Relaxed structures: TaMo5N6

In TaMo5N6, every Mo atom was replaced by Cr, Nb or W. Each began in the structure of TaMo5N6, and the atoms and the lattice relaxed within its symmetry.

TaNb5N6 (C2/m), relaxed in LDA (VASP):
{"group": "C2/m", "cell": {"a": 15.012, "b": 2.89, "c": 5.79, "beta": 90.0}, "sites": [["N", "4i", 0.0549, 0.5, 0.2472], ["N", "4i", 0.1105, 0, 0.7517], ["N", "4i", 0.2223, 0, 0.251], ["Nb", "2c", 0, 0, 0.5], ["Nb", "4i", 0.1663, 0.5, 0.5002], ["Nb", "4i", 0.1673, 0.5, 0.0001], ["Ta", "2a", 0, 0, 0]]}

TaNb5N6 (C2/m), held on the lattice of TaMo5N6, relaxed in LDA (VASP):
{"group": "C2/m", "cell": {"a": 14.704, "b": 2.835, "c": 5.645, "beta": 90.03}, "sites": [["N", "4i", 0.055, 0.5, 0.7521], ["N", "4i", 0.1107, 0, 0.2486], ["N", "4i", 0.2222, 0, 0.749], ["Nb", "2c", 0, 0, 0.5], ["Nb", "4i", 0.1663, 0.5, 0.4998], ["Nb", "4i", 0.1674, 0.5, 0.9999], ["Ta", "2a", 0, 0, 0]]}
